Relaxed structures: Cs3TiF7

Biaxial strain was applied to Cs3TiF7 in the (001) plane. Positive strain is tensile. The atoms and the rest of the lattice relaxed, so that the only stress is the imposed one.

Cs3TiF7 (P4/mbm), -2.4% biaxial strain in the (001) plane, relaxed in PBE (Quantum ESPRESSO):
{"group": "P4/mbm", "cell": {"a": 8.456, "c": 6.498}, "sites": [["Cs", "2a", 0, 0, 0], ["Cs", "4h", 0.1927, 0.6927, 0.5], ["F", "2b", 0, 0, 0.5], ["F", "4g", 0.1576, 0.6576, 0], ["F", "8k", 0.1102, 0.3898, 0.209], ["Ti", "2d", 0, 0.5, 0]]}

Cs3TiF7 (P4/mbm), -1.2% biaxial strain in the (001) plane, relaxed in PBE (Quantum ESPRESSO):
{"group": "P4/mbm", "cell": {"a": 8.56, "c": 6.428}, "sites": [["Cs", "2a", 0, 0, 0], ["Cs", "4h", 0.1938, 0.6937, 0.5], ["F", "2b", 0, 0, 0.5], ["F", "4g", 0.1559, 0.6559, 0], ["F", "8k", 0.109, 0.391, 0.2109], ["Ti", "2d", 0, 0.5, 0]]}

Cs3TiF7 (P4/mbm), +1.2% biaxial strain in the (001) plane, relaxed in PBE (Quantum ESPRESSO):
{"group": "P4/mbm", "cell": {"a": 8.768, "c": 6.296}, "sites": [["Cs", "2a", 0, 0, 0], ["Cs", "4h", 0.1957, 0.6957, 0.5], ["F", "2b", 0, 0, 0.5], ["F", "4g", 0.1527, 0.6527, 0], ["F", "8k", 0.1066, 0.3934, 0.2147], ["Ti", "2d", 0, 0.5, 0]]}

Cs3TiF7 (P4/mbm), +2.4% biaxial strain in the (001) plane, relaxed in PBE (Quantum ESPRESSO):
{"group": "P4/mbm", "cell": {"a": 8.872, "c": 6.235}, "sites": [["Cs", "2a", 0, 0, 0], ["Cs", "4h", 0.1967, 0.6967, 0.5], ["F", "2b", 0, 0, 0.5], ["F", "4g", 0.1511, 0.6511, 0], ["F", "8k", 0.1055, 0.3945, 0.2164], ["Ti", "2d", 0, 0.5, 0]]}

Cs3TiF7 (P4/mbm), +2.4% biaxial strain in the (001) plane, other dimensions held, relaxed in PBE (Quantum ESPRESSO):
{"group": "P4/mbm", "cell": {"a": 8.872, "c": 6.36}, "sites": [["Cs", "2a", 0, 0, 0], ["Cs", "4h", 0.1968, 0.6968, 0.5], ["F", "2b", 0, 0, 0.5], ["F", "4g", 0.151, 0.651, 0], ["F", "8k", 0.1055, 0.3945, 0.2129], ["Ti", "2d", 0, 0.5, 0]]}
